Trigonal TiMoSTe3 from first principles

This crystal was built from WMoSTe3 (P3m1; itself made from MoTe2 by substitution) by replacing W by Ti.

We optimised the atoms and lattice with plane-wave rev-vdW-DF2 in VASP, keeping the symmetry.

Computing times, on virtual CPUs of a shared server
Method | k-points | One run
rev-vdW-DF2 (VASP) | 14×14×3 | 4.7 min on 1 CPU
r2SCAN+rVV10 (VASP) | 14×14×3 | 5.9 min on 2 CPUs
One run is the wall time to compute the 6-atom cell from scratch, at fixed geometry with those k-points, plus any analysis of its bands, orbitals and charges, which differs between methods.

Spin-orbit coupling is left out of the properties listed below, though the crystal holds Te. The formation energy's elemental references include the S8 molecule.

Method | Band gap (eV) | Formation energy (eV/atom) | Volume per atom (Å³)
rev-vdW-DF2 | 0.08 | −0.628 | 24.26

The crystal is trigonal (P3m1). Its primitive cell in fractional coordinates:
a, b, c = 3.532, 3.532, 13.477 Å; α, β, γ = 90°, 90°, 120°
S 0.6667 0.3333 0.6291
Mo 0.6667 0.3333 0.2586
Te 0.3333 0.6667 0.3933
Te 0.6667 0.3333 0.8701
Te 0.3333 0.6667 0.1236
Ti 0.3333 0.6667 0.7254

Ti has 3 S at 2.42 and 3 Te at 2.82 Å.